Relaxed structures: SrNbNO2

In SrNbNO2, every Sr atom was replaced by Ca, Ba or Pb. Each began in the structure of SrNbNO2, and the atoms and the lattice relaxed within its symmetry.

SrNbNO2 (I4cm), relaxed in optB88-vdW (VASP):
{"group": "I4cm", "cell": {"a": 5.625, "c": 8.644}, "sites": [["N", "4a", 0, 0, 0.0238], ["Nb", "4a", 0, 0, 0.2391], ["O", "8c", 0.1933, 0.3067, 0.7686], ["Sr", "4b", 0, 0.5, 0.0031]]}

SrNbNO2 (I4cm), relaxed in vdW-DF3-opt1 (Quantum ESPRESSO):
{"group": "I4cm", "cell": {"a": 5.551, "c": 8.523}, "sites": [["N", "4a", 0, 0, 0.0232], ["Nb", "4a", 0, 0, 0.2401], ["O", "8c", 0.1944, 0.3056, 0.7681], ["Sr", "4b", 0, 0.5, 0.0038]]}

SrNbNO2 (I4cm), relaxed in HISS (our DFT code):
{"group": "I4cm", "cell": {"a": 5.554, "c": 8.566}, "sites": [["N", "4a", 0, 0, 0.0279], ["Nb", "4a", 0, 0, 0.237], ["O", "8c", 0.2054, 0.2946, 0.7705], ["Sr", "4b", 0, 0.5, 0.4974]]}

CaNbNO2 (I4cm), unstable to distortion according to a learned potential, relaxed in PBEsol (our DFT code):
{"group": "I4cm", "cell": {"a": 5.407, "c": 8.333}, "sites": [["Ca", "4b", 0, 0.5, 0.0058], ["N", "4a", 0, 0, 0.0187], ["Nb", "4a", 0, 0, 0.2427], ["O", "8c", 0.1748, 0.3252, 0.768]]}

CaNbNO2 (I4cm), unstable to distortion according to a learned potential, relaxed in r2SCAN (our DFT code):
{"group": "I4cm", "cell": {"a": 5.436, "c": 8.413}, "sites": [["Ca", "4b", 0, 0.5, 0.0033], ["N", "4a", 0, 0, 0.0212], ["Nb", "4a", 0, 0, 0.2406], ["O", "8c", 0.1774, 0.3226, 0.7691]]}

CaNbNO2 (I4cm), unstable to distortion according to a learned potential, relaxed in optB88-vdW (VASP):
{"group": "I4cm", "cell": {"a": 5.483, "c": 8.432}, "sites": [["Ca", "4b", 0, 0.5, 0.0052], ["N", "4a", 0, 0, 0.0188], ["Nb", "4a", 0, 0, 0.2419], ["O", "8c", 0.1726, 0.3274, 0.7687]]}

CaNbNO2 (I4cm), unstable to distortion according to a learned potential, relaxed in vdW-DF3-opt1 (Quantum ESPRESSO):
{"group": "I4cm", "cell": {"a": 5.411, "c": 8.346}, "sites": [["Ca", "4b", 0, 0.5, 0.0059], ["N", "4a", 0, 0, 0.0186], ["Nb", "4a", 0, 0, 0.2426], ["O", "8c", 0.174, 0.326, 0.7681]]}

CaNbNO2 (I4cm), unstable to distortion according to a learned potential, relaxed in HISS (our DFT code):
{"group": "I4cm", "cell": {"a": 5.42, "c": 8.357}, "sites": [["Ca", "4b", 0, 0.5, 0.0015], ["N", "4a", 0, 0, 0.0227], ["Nb", "4a", 0, 0, 0.2396], ["O", "8c", 0.1812, 0.3188, 0.7697]]}

BaNbNO2 (P4mm), relaxed in HSE06 (our DFT code):
{"group": "P4mm", "cell": {"a": 4.021, "c": 4.533}, "sites": [["Ba", "1b", 0.5, 0.5, 0.025], ["N", "1a", 0, 0, 0.925], ["Nb", "1a", 0, 0, 0.5328], ["O", "2c", 0, 0.5, 0.4553]]}

BaNbNO2 (P4mm), relaxed in optB88-vdW (VASP):
{"group": "P4mm", "cell": {"a": 4.097, "c": 4.424}, "sites": [["Ba", "1b", 0.5, 0.5, 0.0139], ["N", "1a", 0, 0, 0.9408], ["Nb", "1a", 0, 0, 0.5259], ["O", "2c", 0, 0.5, 0.4564]]}

BaNbNO2 (P4mm), relaxed in vdW-DF3-opt1 (Quantum ESPRESSO):
{"group": "P4mm", "cell": {"a": 4.053, "c": 4.358}, "sites": [["Ba", "1b", 0.5, 0.5, 0.0083], ["N", "1a", 0, 0, 0.942], ["Nb", "1a", 0, 0, 0.524], ["O", "2c", 0, 0.5, 0.4596]]}

BaNbNO2 (P4mm), relaxed in HISS (our DFT code):
{"group": "P4mm", "cell": {"a": 4.024, "c": 4.448}, "sites": [["Ba", "1b", 0.5, 0.5, 0.0194], ["N", "1a", 0, 0, 0.9282], ["Nb", "1a", 0, 0, 0.5313], ["O", "2c", 0, 0.5, 0.4572]]}

PbNbNO2 (I4cm), relaxed in PBEsol (our DFT code):
{"group": "I4cm", "cell": {"a": 5.51, "c": 8.913}, "sites": [["N", "4a", 0, 0, 0.029], ["Nb", "4a", 0, 0, 0.2354], ["O", "8c", 0.2013, 0.2987, 0.7736], ["Pb", "4b", 0, 0.5, 0.4916]]}

PbNbNO2 (I4cm), relaxed in optB88-vdW (VASP):
{"group": "I4cm", "cell": {"a": 5.586, "c": 9.041}, "sites": [["N", "4a", 0, 0, 0.0296], ["Nb", "4a", 0, 0, 0.2348], ["O", "8c", 0.1988, 0.3012, 0.7751], ["Pb", "4b", 0, 0.5, 0.4887]]}

PbNbNO2 (I4cm), relaxed in vdW-DF3-opt1 (Quantum ESPRESSO):
{"group": "I4cm", "cell": {"a": 5.528, "c": 8.917}, "sites": [["N", "4a", 0, 0, 0.0287], ["Nb", "4a", 0, 0, 0.2357], ["O", "8c", 0.2015, 0.2985, 0.7731], ["Pb", "4b", 0, 0.5, 0.4927]]}

PbNbNO2 (I4cm), relaxed in HISS (our DFT code):
{"group": "I4cm", "cell": {"a": 5.51, "c": 9.201}, "sites": [["N", "4a", 0, 0, 0.0381], ["Nb", "4a", 0, 0, 0.2307], ["O", "8c", 0.2202, 0.2798, 0.7809], ["Pb", "4b", 0, 0.5, 0.4726]]}

CaNbNO2 (I4cm), held on the lattice of SrNbNO2, relaxed in HSE06 (our DFT code):
{"group": "I4cm", "cell": {"a": 5.561, "c": 8.638}, "sites": [["Ca", "4b", 0, 0.5, 0.4861], ["N", "4a", 0, 0, 0.0289], ["Nb", "4a", 0, 0, 0.2379], ["O", "8c", 0.1948, 0.3052, 0.7752]]}

CaNbNO2 (I4cm), held on the lattice of SrNbNO2, relaxed in PBEsol (our DFT code):
{"group": "I4cm", "cell": {"a": 5.545, "c": 8.509}, "sites": [["Ca", "4b", 0, 0.5, 0.4981], ["N", "4a", 0, 0, 0.0234], ["Nb", "4a", 0, 0, 0.2406], ["O", "8c", 0.1843, 0.3157, 0.7706]]}

CaNbNO2 (I4cm), held on the lattice of SrNbNO2, relaxed in r2SCAN (our DFT code):
{"group": "I4cm", "cell": {"a": 5.577, "c": 8.63}, "sites": [["Ca", "4b", 0, 0.5, 0.4909], ["N", "4a", 0, 0, 0.0271], ["Nb", "4a", 0, 0, 0.2386], ["O", "8c", 0.1895, 0.3105, 0.7734]]}

CaNbNO2 (I4cm), held on the lattice of SrNbNO2, relaxed in optB88-vdW (VASP):
{"group": "I4cm", "cell": {"a": 5.625, "c": 8.646}, "sites": [["Ca", "4b", 0, 0.5, 0.4952], ["N", "4a", 0, 0, 0.0242], ["Nb", "4a", 0, 0, 0.2396], ["O", "8c", 0.1826, 0.3174, 0.7721]]}

CaNbNO2 (I4cm), held on the lattice of SrNbNO2, relaxed in vdW-DF3-opt1 (Quantum ESPRESSO):
{"group": "I4cm", "cell": {"a": 5.551, "c": 8.523}, "sites": [["Ca", "4b", 0, 0.5, 0.4988], ["N", "4a", 0, 0, 0.0232], ["Nb", "4a", 0, 0, 0.2405], ["O", "8c", 0.1829, 0.3171, 0.7704]]}

CaNbNO2 (I4cm), held on the lattice of SrNbNO2, relaxed in HISS (our DFT code):
{"group": "I4cm", "cell": {"a": 5.554, "c": 8.57}, "sites": [["Ca", "4b", 0, 0.5, 0.4865], ["N", "4a", 0, 0, 0.0289], ["Nb", "4a", 0, 0, 0.2379], ["O", "8c", 0.1955, 0.3045, 0.775]]}
